Relaxed structures: Ag2HgI4

One point defect at a time was put into Ag2HgI4: Ag vacancy (site 1 of 2); I vacancy; Hg vacancy. The perfect cell has 35 atoms. Its lattice was held, and the atoms relaxed.

A neutral Ag vacancy (site 1 of 2) in Ag2HgI4 (I-4), 35-atom cell, relaxed in r2SCAN:
{"group": "I-4", "cell": {"a": 14.378, "c": 12.921}, "sites": [["Ag", "2d", 0, 0.5, 0.75], ["Ag", "8g", 0.1012, 0.6985, 0.5005], ["Ag", "8g", 0.1018, 0.1982, 0.2455], ["Hg", "2b", 0, 0, 0.5], ["Hg", "8g", 0.0971, 0.7063, 0.9921], ["I", "8g", 0.0412, 0.8552, 0.8725], ["I", "8g", 0.0454, 0.3581, 0.1305], ["I", "8g", 0.0525, 0.342, 0.6314], ["I", "8g", 0.0568, 0.8515, 0.3691], ["I", "8g", 0.2446, 0.2463, 0.8699]]}

A neutral Ag vacancy (site 1 of 2) in Ag2HgI4 (I-4), 35-atom cell, relaxed in PBEsol:
{"group": "I-4", "cell": {"a": 14.094, "c": 12.625}, "sites": [["Ag", "2d", 0, 0.5, 0.75], ["Ag", "8g", 0.1004, 0.6983, 0.5005], ["Ag", "8g", 0.101, 0.1978, 0.2463], ["Hg", "2b", 0, 0, 0.5], ["Hg", "8g", 0.0976, 0.7064, 0.9932], ["I", "8g", 0.0397, 0.8577, 0.8725], ["I", "8g", 0.0461, 0.3598, 0.133], ["I", "8g", 0.0525, 0.3402, 0.6336], ["I", "8g", 0.0595, 0.8509, 0.3669], ["I", "8g", 0.2425, 0.2478, 0.8671]]}

A neutral I vacancy in Ag2HgI4 (I-4), 35-atom cell, spin-polarized, relaxed in r2SCAN:
34
Lattice="3.2151 9.6453 6.4606 -9.6453 3.2151 -6.4606 -3.2151 -9.6453 6.4606" pbc="T T T"
Ag -6.398 3.224 -3.336
I -7.941 5.007 -1.817
I -8.197 -1.526 -1.669
I -4.711 1.573 -1.713
Ag -5.941 -0.542 -0.445
Ag -6.392 6.541 -0.069
Hg -3.208 3.295 0.004
Hg -9.615 -3.312 0.113
I -7.799 -4.793 1.654
I -1.538 1.696 1.654
I -4.953 4.748 1.697
I -7.909 8.103 1.728
I -4.93 11.135 1.726
I -4.843 -1.636 1.828
Ag -3.284 6.474 3.205
Ag -3.071 0.053 3.461
Ag -10.163 -0.801 4.027
I -1.415 -1.856 4.705
I -4.994 1.765 4.72
I -4.855 -4.694 4.812
I -7.705 -1.762 4.762
I -7.929 4.743 4.785
I -1.543 4.847 4.793
I 1.543 8.041 4.801
Hg -1.13 1.143 5.377
Ag -3.176 -3.069 6.477
Hg -6.37 0.074 6.519
Ag -3.049 3.012 6.474
Ag -9.618 3.211 6.461
Hg -0.009 6.426 6.594
I -1.713 -4.917 8.129
I -4.72 -1.48 8.227
I -1.684 1.431 8.396
Ag -0.006 3.226 9.705

A neutral I vacancy in Ag2HgI4 (I-4), 35-atom cell, spin-polarized, relaxed in PBEsol:
34
Lattice="3.1516 9.4547 6.3123 -9.4547 3.1516 -6.3123 -3.1516 -9.4547 6.3123" pbc="T T T"
Ag -6.28 3.14 -3.235
I -7.808 4.919 -1.778
I -8.057 -1.447 -1.653
I -4.577 1.504 -1.722
Ag -5.815 -0.536 -0.446
Ag -6.291 6.464 -0.079
Hg -3.152 3.244 0.006
Hg -9.419 -3.235 0.115
I -1.479 1.669 1.642
I -7.626 -4.715 1.658
I -4.879 4.703 1.67
I -7.725 7.976 1.734
I -4.866 10.907 1.721
I -4.785 -1.62 1.805
Ag -3.206 6.368 3.16
Ag -3.044 0.051 3.337
Ag -9.98 -0.817 4.005
I -7.528 -1.769 4.613
I -1.397 -1.82 4.589
I -4.893 1.759 4.588
I -7.758 4.615 4.649
I -1.507 4.707 4.648
I 1.533 7.922 4.634
I -4.738 -4.574 4.668
Hg -1.127 1.111 5.239
Ag -3.005 2.969 6.319
Ag -9.424 3.144 6.315
Ag -3.097 -3.04 6.359
Hg -6.249 0.06 6.369
Hg 0.007 6.313 6.405
I -1.729 -4.858 7.998
I -4.585 -1.446 8.071
I -1.651 1.388 8.198
Ag 0.016 3.152 9.48

A neutral Hg vacancy in Ag2HgI4 (I-4), 35-atom cell, relaxed in r2SCAN:
{"group": "I-4", "cell": {"a": 14.378, "c": 12.921}, "sites": [["Ag", "2a", 0, 0, 0], ["Ag", "2d", 0, 0.5, 0.75], ["Ag", "8g", 0.09, 0.2012, 0.26], ["Ag", "8g", 0.1013, 0.7091, 0.4941], ["Hg", "8g", 0.1005, 0.7025, 0.9998], ["I", "8g", 0.0452, 0.8487, 0.8665], ["I", "8g", 0.0503, 0.3553, 0.1291], ["I", "8g", 0.051, 0.3435, 0.628], ["I", "8g", 0.0529, 0.8633, 0.3808], ["I", "8g", 0.2422, 0.2472, 0.8659]]}

A neutral Hg vacancy in Ag2HgI4 (I-4), 35-atom cell, relaxed in PBEsol:
{"group": "I-4", "cell": {"a": 14.094, "c": 12.625}, "sites": [["Ag", "2a", 0, 0, 0], ["Ag", "2d", 0, 0.5, 0.75], ["Ag", "8g", 0.0919, 0.1993, 0.259], ["Ag", "8g", 0.1014, 0.7088, 0.4948], ["Hg", "8g", 0.0996, 0.7021, 0.0007], ["I", "8g", 0.0417, 0.849, 0.8644], ["I", "8g", 0.0507, 0.3415, 0.6301], ["I", "8g", 0.0514, 0.8652, 0.3828], ["I", "8g", 0.0519, 0.3568, 0.1323], ["I", "8g", 0.24, 0.2479, 0.864]]}
